Crystal record: TiFe5Co6 (P2/m)

The starting structure is that of CoFe (Pm-3m), with 1/6 of the Fe replaced by Ti in one ordered arrangement.

LDA: plane-wave DFT (VASP), gave the structure
MACE-MPA-0: machine-learned potential, relaxed for itself

Computing times, on virtual CPUs of a shared server
Method | k-points | One run
LDA (VASP) | 6×12×5 | 4.8 min on 12 CPUs
MACE-MPA-0 | n/a | under 1 s on 1 CPU
One run is the wall time to compute the 12-atom cell from scratch, at fixed geometry with those k-points, plus any analysis of its bands, orbitals and charges, which differs between methods.

The density of states is a broadened average over interpolated bands, and can be 20% or more from the value at the Fermi level itself. The orbitals' densities at the program's own Fermi level add up to more than the LDA density of states. Two such values in three are over 10% too low, and some by half. The spins were started parallel, and another order may lie lower. The k-mesh alone can make changes of about 3% in the density of states, so its trend here is hardly resolved.

Property | LDA | MACE-MPA-0
Formation energy (eV/atom) | −0.035 | −0.099
Spin moment per atom (μB) | 1.76 | n/a
Volume per atom (Å³) | 10.77 | 11.94
Bulk modulus (GPa) | n/a | 200
Density of states within 0.4 eV of E_F (states/eV per atom) | 1.07 | n/a

It has no band gap in LDA, and the states at the Fermi level are mainly Fe d and Co d. LDA in the program GPAW has no result, as it didn't converge within the allowed steps.

At 0 K, MACE-MPA-0 finds no imaginary vibration in a supercell of 24 atoms.

Monoclinic, P2/m (No. 10), with a = 6.159 Å, b = 2.848 Å, c = 7.777 Å, β = 108.7°
Ti 1a (0, 0, 0)
Fe 2m (0.339, 0, 0.337), 1c (0, 0, 1/2), 2m (0.669, 0, 0.170)
Co 2n (0.331, 1/2, 0.583), 2n (0.004, 1/2, 0.256), 2n (0.342, 1/2, 0.085)